Crystal record: Ca5Pd4Au (P4/mmm)

The starting structure is a calculated one from the Alexandria database (agm003646033).

How was it computed?
We optimised the atoms and lattice with plane-wave r2SCAN, keeping the symmetry. For comparison we relaxed it with PBEsol and the machine-learned potential PET-OMAD-S.

Computing times, on virtual CPUs of a shared Intel Xeon server
Method | k-points | One run
r2SCAN | 10×10×2 | 2.9 min on 1 CPU
PBEsol | 10×10×2 | 85 s on 2 CPUs
r2SCAN (second run) | 10×10×2 | 91 s on 1 CPU
HSE06 | 10×10×2 | 95 s on 8 CPUs
HISS | 10×10×2 | 2 min on 8 CPUs
PET-OMAD-S | n/a | under 1 s on 1 CPU
One run is the wall time to compute the 10-atom cell from scratch, at fixed geometry with those k-points, plus any analysis of its bands, orbitals and charges, which differs between methods.

The density of states is a broadened average over interpolated bands, and can be 20% or more from the value at the Fermi level itself.

What does the calculation predict?
Property | r2SCAN | PBEsol | PET-OMAD-S
Formation energy (eV/atom) | −0.703 | −0.647 | −0.645
Volume per atom (Å³) | 21.91 | 21.24 | 21.23
Bulk modulus (GPa) | n/a | 62 | 59
Density of states at E_F (states/eV per atom) | 0.31 | 0.34 | n/a
Highest phonon at Γ (cm⁻¹) | n/a | 242 | 232

It has no band gap in r2SCAN. It has none in HSE06 or HISS either. With 13×13×3 k-points in place of 10×10×2, r2SCAN gives a density of states at E_F of 0.35 states/eV per atom.

What is known of its stability?
At 0 K, PBEsol finds no imaginary vibration at the zone centre.

Where are the atoms?
The crystal is tetragonal (P4/mmm). Its primitive cell in POSCAR format:
Ca5Pd4Au
1.0
3.5396 0 0
0 3.5396 0
0 0 17.4883
Ca Pd Au
5 4 1
Direct
0 0 0
0 0 0.1972
0 0 0.8028
0 0 0.3944
0 0 0.6056
0.5 0.5 0.0989
0.5 0.5 0.9011
0.5 0.5 0.2955
0.5 0.5 0.7045
0.5 0.5 0.5